Relaxed structures: CdCl2

A uniaxial stress strained a sheet of CdCl2 in its plane, at right angles to a shortest lattice vector. Positive strain is tensile. The atoms and the rest of the lattice relaxed, so that the only stress is the imposed one.

A sheet of CdCl2, relaxed in PBEsol (GPAW):
3
Lattice="0 3.8045 0 -3.2948 -1.9023 0 0 0 15.89" pbc="T T F"
Cl -2.197 0 6.511
Cd 0 0 7.945
Cl -1.098 1.902 9.379

A sheet of CdCl2, +1% uniaxial strain in its plane, at right angles to a shortest lattice vector, relaxed in PBEsol (GPAW):
3
Lattice="0 3.7918 0 -3.3278 -1.8959 0 0 0 15.89" pbc="T T F"
Cl -2.216 0 6.518
Cd 0 0 7.945
Cl -1.112 1.896 9.372

A sheet of CdCl2, +2% uniaxial strain in its plane, at right angles to a shortest lattice vector, relaxed in PBEsol (GPAW):
3
Lattice="0 3.78 0 -3.3608 -1.89 0 0 0 15.89" pbc="T T F"
Cl -2.236 0 6.525
Cd 0 0 7.945
Cl -1.124 1.89 9.365

A sheet of CdCl2, +3% uniaxial strain in its plane, at right angles to a shortest lattice vector, relaxed in PBEsol (GPAW):
3
Lattice="0 3.7689 0 -3.3937 -1.8845 0 0 0 15.89" pbc="T T F"
Cl -2.258 0 6.531
Cd 0 0 7.945
Cl -1.136 1.884 9.359

A sheet of CdCl2, +3% uniaxial strain in its plane, at right angles to a shortest lattice vector, other dimensions held, relaxed in PBEsol (GPAW):
3
Lattice="0 3.8046 0 -3.3937 -1.9023 0 0 0 15.89" pbc="T T F"
Cl -2.26 0 6.541
Cd 0 0 7.945
Cl -1.133 1.902 9.349
